Relaxed structures: LiTl2TiCl6

Films of LiTl2TiCl6 with (10-10) faces were cut to different thicknesses. Each has the bulk's composition, and bare surfaces. The in-plane lattice was held at the bulk's, and all atoms relaxed.

LiTl2TiCl6 (R-3), spin-polarized, relaxed in PBEsol:
{"group": "R-3", "cell": {"a": 6.936, "c": 16.791}, "sites": [["Cl", "18f", 0.0095, 0.4705, 0.2485], ["Li", "3a", 0, 0, 0], ["Ti", "3b", 0, 0, 0.5], ["Tl", "6c", 0, 0, 0.25]]}

The (10-10) surface of LiTl2TiCl6 (R-3), 4.0 Å film, spin-polarized, relaxed in r2SCAN:
20
Lattice="7.0219 0 0 0 17.118 0 0 0 16.6498" pbc="T T F"
Cl 4.562 13.155 6.565
Cl 4.877 3.856 6.778
Tl 3.503 1.107 6.97
Cl 0.879 5.326 7.1
Tl 3.777 9.758 7.318
Cl 6.691 1.146 7.452
Cl 1.402 14.2 7.698
Cl 6.639 9.996 7.935
Li 3.154 4.985 8.046
Ti 6.883 3.435 8.118
Ti 3.65 13.683 8.532
Li 0.357 12.133 8.604
Cl 3.894 7.122 8.715
Cl 2.109 2.918 8.952
Cl 3.842 15.972 9.198
Tl 6.756 7.36 9.332
Cl 2.632 11.792 9.55
Tl 0.008 16.011 9.68
Cl 5.656 13.262 9.872
Cl 5.97 3.963 10.085

The (10-10) surface of LiTl2TiCl6 (R-3), 4.0 Å film, spin-polarized, relaxed in PBEsol:
20
Lattice="6.9365 0 0 0 16.7907 0 0 0 16.6498" pbc="T T F"
Cl 4.523 12.872 6.607
Cl 4.814 3.782 6.745
Tl 3.479 1.063 6.949
Cl 0.842 5.258 7.096
Tl 3.746 9.594 7.339
Cl 6.548 1.099 7.481
Cl 1.406 13.948 7.763
Cl 6.586 9.784 7.912
Li 3.104 4.897 8.032
Ti 6.779 3.371 8.087
Li 0.364 11.893 8.618
Ti 3.626 13.419 8.562
Cl 3.819 7.006 8.737
Cl 2.063 2.843 8.887
Cl 3.856 15.691 9.169
Tl 6.659 7.196 9.311
Cl 2.626 11.533 9.554
Tl 6.926 15.727 9.701
Cl 5.591 13.009 9.905
Cl 5.882 3.918 10.042

The (10-10) surface of LiTl2TiCl6 (R-3), 6.0 Å film, spin-polarized, relaxed in r2SCAN:
30
Lattice="7.0219 0 0 0 17.118 0 0 0 18.6523" pbc="T T F"
Cl 4.322 13.742 5.319
Tl 3.664 10.064 6.86
Tl 4.029 2.156 7
Cl 2.842 7.292 7.093
Cl 1.095 13.072 7.243
Ti 3.179 13.944 7.211
Cl 0.151 1.504 7.418
Cl 6.419 9.738 7.783
Cl 3.039 16.152 7.945
Cl 5.764 4.547 7.975
Li 3.813 5.778 8.453
Cl 2.166 3.99 8.766
Cl 4.536 12.916 8.801
Tl 0.544 7.31 9.02
Ti 0 2.853 9.326
Li 0 11.412 9.326
Tl 6.477 15.514 9.632
Cl 4.856 1.716 9.887
Cl 2.486 9.908 9.851
Li 3.209 17.046 10.199
Cl 1.258 1.159 10.677
Cl 3.983 6.672 10.707
Cl 0.603 13.086 10.869
Cl 6.871 4.202 11.234
Ti 3.843 8.88 11.441
Cl 5.927 9.752 11.41
Cl 4.18 15.532 11.559
Tl 2.993 3.55 11.652
Tl 3.358 12.76 11.793
Cl 2.7 9.082 13.333

The (10-10) surface of LiTl2TiCl6 (R-3), 6.0 Å film, spin-polarized, relaxed in PBEsol:
30
Lattice="6.9365 0 0 0 16.7907 0 0 0 18.6523" pbc="T T F"
Cl 4.125 13.679 5.498
Tl 3.579 9.843 6.795
Cl 2.697 7.126 6.964
Tl 4.043 1.972 7.086
Cl 1.133 12.498 7.198
Ti 3.064 13.63 7.429
Cl 0.111 1.346 7.496
Cl 5.723 4.419 7.899
Cl 6.168 9.416 7.955
Cl 2.809 15.797 8.149
Li 3.767 5.651 8.283
Cl 2.146 3.871 8.689
Cl 4.495 12.65 8.917
Tl 0.546 7.022 8.986
Ti 0 2.798 9.326
Li 0 11.194 9.326
Cl 2.442 9.737 9.735
Tl 6.39 15.366 9.666
Cl 4.791 1.726 9.963
Li 3.17 16.736 10.369
Cl 4.128 6.591 10.504
Cl 0.768 12.972 10.697
Cl 1.213 1.178 10.754
Cl 6.825 4.251 11.156
Ti 3.873 8.758 11.223
Cl 5.804 9.889 11.454
Tl 2.893 3.625 11.566
Cl 4.24 15.261 11.688
Tl 3.357 12.544 11.858
Cl 2.811 8.708 13.154

The (10-10) surface of LiTl2TiCl6 (R-3), 8.0 Å film, spin-polarized, relaxed in r2SCAN:
40
Lattice="7.0219 0 0 0 17.118 0 0 0 20.6547" pbc="T T F"
Cl 3.421 16.2 5.484
Cl 2.624 12.476 6.373
Cl 3.154 6.17 6.498
Tl 3.589 2.055 6.635
Cl 5.967 13.997 6.845
Ti 3.726 14.373 6.794
Tl 3.839 9.158 6.958
Cl 0.79 1.076 7.548
Cl 6.013 4.013 7.554
Cl 6.733 9.207 7.619
Tl 0.801 6.499 8.248
Li 4.102 5.24 8.34
Cl 3.08 15.033 8.923
Ti 0.03 2.54 9.24
Cl 2.337 3.656 9.241
Cl 4.966 1.209 9.313
Tl 6.928 15.675 9.311
Cl 2.553 10.334 9.688
Cl 4.231 7.275 9.761
Li 0.266 9.618 9.798
Li 3.245 1.794 10.857
Cl 6.302 4.137 10.894
Cl 0.958 1.078 10.967
Cl 5.567 10.203 11.342
Tl 3.605 12.855 11.344
Cl 1.174 7.756 11.414
Ti 3.481 8.872 11.415
Cl 0.431 13.497 11.732
Li 6.431 6.172 12.315
Tl 2.71 4.913 12.407
Cl 3.8 2.205 13.036
Cl 4.519 7.399 13.101
Cl 2.721 10.336 13.106
Tl 6.694 2.254 13.696
Cl 4.566 14.533 13.81
Ti 6.806 14.157 13.861
Tl 6.944 9.357 14.02
Cl 0.357 5.242 14.157
Cl 0.887 16.054 14.282
Cl 0.09 12.33 15.171

The (10-10) surface of LiTl2TiCl6 (R-3), 8.0 Å film, spin-polarized, relaxed in PBEsol:
40
Lattice="6.9365 0 0 0 16.7907 0 0 0 20.6547" pbc="T T F"
Cl 3.281 15.856 5.419
Cl 2.737 12.183 6.08
Cl 3.155 5.918 6.596
Tl 3.509 2.066 6.717
Cl 5.932 13.793 6.702
Ti 3.718 14.066 6.669
Tl 3.862 8.832 7.076
Cl 5.985 3.861 7.549
Cl 0.824 0.951 7.568
Cl 6.734 8.988 7.618
Tl 0.82 6.304 8.31
Li 4.134 5.085 8.482
Cl 3.073 14.562 8.785
Tl 6.846 15.411 9.24
Cl 4.893 1.098 9.295
Ti 0.032 2.432 9.253
Cl 2.312 3.532 9.295
Cl 2.561 10.208 9.666
Cl 4.26 7.145 9.775
Li 0.274 9.433 9.807
Li 3.195 1.761 10.847
Cl 6.145 4.048 10.88
Cl 0.907 0.986 10.989
Cl 1.156 7.661 11.36
Ti 3.437 8.762 11.402
Cl 5.512 10.096 11.36
Tl 3.558 12.573 11.414
Cl 0.395 13.422 11.87
Li 6.27 6.108 12.173
Tl 2.648 4.889 12.344
Cl 3.67 2.206 13.037
Cl 4.42 7.333 13.105
Cl 2.644 10.242 13.087
Tl 6.542 2.362 13.578
Tl 6.896 9.128 13.937
Ti 6.687 13.918 13.985
Cl 4.473 14.192 13.953
Cl 0.313 5.276 14.059
Cl 0.731 15.802 14.575
Cl 0.187 12.129 15.236
